Relaxed structures: Sr4Pt3Ga

One point defect at a time was put into Sr4Pt3Ga: Sr vacancy (next to 2 Ga and 5 Pt); Sr vacancy (next to 6 Pt); Ga-on-Pt antisite (next to 2 Ga). The perfect cell has 32 atoms. Its lattice was held, and the atoms relaxed.

Sr4Pt3Ga (Pmm2), relaxed in r2SCAN:
{"group": "Pmm2", "cell": {"a": 4.391, "b": 4.444, "c": 11.371}, "sites": [["Ga", "1d", 0.5, 0.5, 0.0982], ["Pt", "1a", 0, 0, 0.7221], ["Pt", "1b", 0, 0.5, 0.5741], ["Pt", "1c", 0.5, 0, 0.1997], ["Sr", "1a", 0, 0, 0], ["Sr", "1b", 0, 0.5, 0.3027], ["Sr", "1c", 0.5, 0, 0.5128], ["Sr", "1d", 0.5, 0.5, 0.7777]]}

Sr4Pt3Ga (Pmm2), relaxed in PBEsol:
{"group": "Pmm2", "cell": {"a": 4.334, "b": 4.406, "c": 11.236}, "sites": [["Ga", "1d", 0.5, 0.5, 0.0965], ["Pt", "1a", 0, 0, 0.7207], ["Pt", "1b", 0, 0.5, 0.5757], ["Pt", "1c", 0.5, 0, 0.2011], ["Sr", "1a", 0, 0, 0.9992], ["Sr", "1b", 0, 0.5, 0.3036], ["Sr", "1c", 0.5, 0, 0.5124], ["Sr", "1d", 0.5, 0.5, 0.7783]]}

A neutral Sr vacancy (next to 2 Ga and 5 Pt) in Sr4Pt3Ga (Pmm2), 32-atom cell, relaxed in r2SCAN:
{"group": "Fmm2", "cell": {"a": 8.887, "b": 17.564, "c": 22.742}, "sites": [["Ga", "8c", 0, 0.0741, 0.3571], ["Ga", "8c", 0, 0.1255, 0.791], ["Pt", "4a", 0, 0, 0.0304], ["Pt", "4a", 0, 0, 0.5455], ["Pt", "8b", 0.25, 0.25, 0.1046], ["Pt", "8c", 0, 0.2493, 0.0318], ["Pt", "8d", 0.2441, 0, 0.1113], ["Pt", "16e", 0.2407, 0.1265, 0.8491], ["Sr", "4a", 0, 0, 0.8948], ["Sr", "8b", 0.25, 0.25, 0.2491], ["Sr", "8c", 0, 0.1252, 0.1286], ["Sr", "8c", 0, 0.1271, 0.6369], ["Sr", "8c", 0, 0.249, 0.8962], ["Sr", "8d", 0.2412, 0, 0.2512], ["Sr", "16e", 0.2376, 0.1194, 0.4976]]}

A neutral Sr vacancy (next to 2 Ga and 5 Pt) in Sr4Pt3Ga (Pmm2), 32-atom cell, relaxed in PBEsol:
{"group": "Fmm2", "cell": {"a": 8.812, "b": 17.337, "c": 22.472}, "sites": [["Ga", "8c", 0, 0.0739, 0.3609], ["Ga", "8c", 0, 0.1243, 0.7898], ["Pt", "4a", 0, 0, 0.0316], ["Pt", "4a", 0, 0, 0.5435], ["Pt", "8b", 0.25, 0.25, 0.1034], ["Pt", "8c", 0, 0.2492, 0.0325], ["Pt", "8d", 0.2445, 0, 0.1096], ["Pt", "16e", 0.2405, 0.127, 0.8492], ["Sr", "4a", 0, 0, 0.8951], ["Sr", "8b", 0.25, 0.25, 0.2484], ["Sr", "8c", 0, 0.1255, 0.1294], ["Sr", "8c", 0, 0.1262, 0.6366], ["Sr", "8c", 0, 0.2481, 0.8963], ["Sr", "8d", 0.2393, 0, 0.2512], ["Sr", "16e", 0.2385, 0.1199, 0.4974]]}

A neutral Sr vacancy (next to 6 Pt) in Sr4Pt3Ga (Pmm2), 32-atom cell, relaxed in r2SCAN:
{"group": "Fmm2", "cell": {"a": 8.887, "b": 17.564, "c": 22.742}, "sites": [["Ga", "4a", 0, 0, 0.1711], ["Ga", "4a", 0, 0, 0.6802], ["Ga", "8c", 0, 0.2494, 0.1728], ["Pt", "8b", 0.25, 0.25, 0.2213], ["Pt", "8c", 0, 0.1241, 0.9118], ["Pt", "8c", 0, 0.1295, 0.4133], ["Pt", "8d", 0.246, 0, 0.2241], ["Pt", "16e", 0.2487, 0.1303, 0.9852], ["Sr", "4a", 0, 0, 0.0124], ["Sr", "8b", 0.25, 0.25, 0.3822], ["Sr", "8c", 0, 0.1245, 0.2766], ["Sr", "8c", 0, 0.1246, 0.779], ["Sr", "8c", 0, 0.2472, 0.0139], ["Sr", "8d", 0.2343, 0, 0.3914], ["Sr", "16e", 0.2414, 0.1215, 0.621]]}

A neutral Sr vacancy (next to 6 Pt) in Sr4Pt3Ga (Pmm2), 32-atom cell, relaxed in PBEsol:
{"group": "Fmm2", "cell": {"a": 8.812, "b": 17.337, "c": 22.472}, "sites": [["Ga", "4a", 0, 0, 0.1707], ["Ga", "4a", 0, 0, 0.6794], ["Ga", "8c", 0, 0.2489, 0.1717], ["Pt", "8b", 0.25, 0.25, 0.2222], ["Pt", "8c", 0, 0.1242, 0.9128], ["Pt", "8c", 0, 0.1293, 0.4148], ["Pt", "8d", 0.2459, 0, 0.2254], ["Pt", "16e", 0.2489, 0.1299, 0.9841], ["Sr", "4a", 0, 0, 0.0127], ["Sr", "8b", 0.25, 0.25, 0.3817], ["Sr", "8c", 0, 0.1247, 0.2771], ["Sr", "8c", 0, 0.125, 0.7792], ["Sr", "8c", 0, 0.2471, 0.0143], ["Sr", "8d", 0.2349, 0, 0.3899], ["Sr", "16e", 0.2415, 0.1215, 0.6208]]}

A neutral Ga-on-Pt antisite (next to 2 Ga) in Sr4Pt3Ga (Pmm2), 32-atom cell, relaxed in r2SCAN:
{"group": "Fmm2", "cell": {"a": 8.887, "b": 17.564, "c": 22.742}, "sites": [["Ga", "4a", 0, 0, 0.9814], ["Ga", "8b", 0.25, 0.25, 0.4242], ["Ga", "8d", 0.2458, 0, 0.9224], ["Pt", "4a", 0, 0, 0.474], ["Pt", "8c", 0, 0.1251, 0.2364], ["Pt", "8c", 0, 0.1259, 0.7355], ["Pt", "8c", 0, 0.2496, 0.9741], ["Pt", "16e", 0.2488, 0.1253, 0.6622], ["Sr", "4a", 0, 0, 0.1337], ["Sr", "4a", 0, 0, 0.632], ["Sr", "8b", 0.25, 0.25, 0.2636], ["Sr", "8c", 0, 0.1236, 0.3754], ["Sr", "8c", 0, 0.1268, 0.8724], ["Sr", "8c", 0, 0.2477, 0.1311], ["Sr", "8d", 0.2497, 0, 0.7643], ["Sr", "16e", 0.2417, 0.1248, 0.5265]]}

A neutral Ga-on-Pt antisite (next to 2 Ga) in Sr4Pt3Ga (Pmm2), 32-atom cell, relaxed in PBEsol:
{"group": "Fmm2", "cell": {"a": 8.812, "b": 17.337, "c": 22.472}, "sites": [["Ga", "4a", 0, 0, 0.982], ["Ga", "8b", 0.25, 0.25, 0.4231], ["Ga", "8d", 0.2464, 0, 0.9218], ["Pt", "4a", 0, 0, 0.4746], ["Pt", "8c", 0, 0.1249, 0.2356], ["Pt", "8c", 0, 0.1258, 0.7349], ["Pt", "8c", 0, 0.2486, 0.9749], ["Pt", "16e", 0.2491, 0.1252, 0.663], ["Sr", "4a", 0, 0, 0.1333], ["Sr", "4a", 0, 0, 0.6317], ["Sr", "8b", 0.25, 0.25, 0.2638], ["Sr", "8c", 0, 0.124, 0.3749], ["Sr", "8c", 0, 0.1269, 0.8719], ["Sr", "8c", 0, 0.2475, 0.131], ["Sr", "8d", 0.2497, 0, 0.7646], ["Sr", "16e", 0.2407, 0.1255, 0.527]]}
